Trigonal Rh2AgSn4 from first principles

The starting structure is a calculated one from the Alexandria database (agm002309262).

Our DFT code relaxed the cell in r2SCAN, with our DFT code's soft PAW datasets, plane waves to 500 eV, Gaussian smearing of 0.1 eV. A copy was also relaxed with PBEsol (our DFT code) and the machine-learned potential PET-MAD-S 1.6.

Computing times, on virtual CPUs of a shared AMD EPYC server
Method | k-points | One run
r2SCAN (our DFT code) | 9×9×9 | 96 s on 1 CPU
r2SCAN (VASP) | 9×9×9 | not given
PBEsol (our DFT code) | 9×9×9 | 55 s on 1 CPU
TM (VASP) | 9×9×9 | not given
r2SCAN+D3(BJ) (our DFT code) | 9×9×9 | 63 s on 1 CPU
HSE06 (our DFT code) | 9×9×9 | 37 s on 16 CPUs
PET-MAD-S 1.6 | n/a | under 1 s on 1 CPU
PBEsol+DMFT (w2dynamics) | 10×10×10 | not given
One run is the wall time to compute the 7-atom cell from scratch, at fixed geometry with those k-points, plus any analysis of its bands, orbitals and charges, which differs between methods. DMFT's k-points and times are for primitive cells, which can have fewer atoms, and one run covers its bands and all the iterations of its loop.

The density of states is a broadened average over interpolated bands, and can be 20% or more from the value at the Fermi level itself.

Formation energy (eV/atom): r2SCAN gives −0.291, PBEsol gives −0.330, PET-MAD-S 1.6 gives −0.300
Volume per atom (Å³): r2SCAN gives 21.19, PBEsol gives 20.76, PET-MAD-S 1.6 gives 21.19
Bulk modulus (GPa): PBEsol gives 104, PET-MAD-S 1.6 gives 92
Density of states at E_F (states/eV per atom): r2SCAN gives 0.40, PBEsol gives 0.42
Shear modulus (GPa): PBEsol gives 34, PET-MAD-S 1.6 gives 26
Debye temperature from elasticity (K): PBEsol gives 236, PET-MAD-S 1.6 gives 207
Highest phonon at Γ (cm⁻¹): PBEsol gives 195, PET-MAD-S 1.6 gives 187

It has no band gap in r2SCAN, and the states at the Fermi level are mainly Sn p and Rh d. It has none in HSE06 either. Dynamical mean-field theory (PBEsol+DMFT in w2dynamics; U = 4.5 eV and J = 0.67 eV on Rh d) describes the paramagnet at 600 K. Such results depend on U and J. The paramagnet is a Fermi liquid. It has a mass enhancement of 1.0 and no large unscreened d moment.

At 0 K, PBEsol finds no imaginary vibration at the zone centre.

{"space_group": "R-3m (No. 166, hexagonal axes)", "abc_angstrom": [4.273, 4.273, 28.137], "angles": [90, 90, 120], "sites": [["Rh", "6c", 0, 0, 0.0989], ["Ag", "3a", 0, 0, 0], ["Sn", "6c", 0, 0, 0.1984], ["Sn", "6c", 0, 0, 0.3904]]}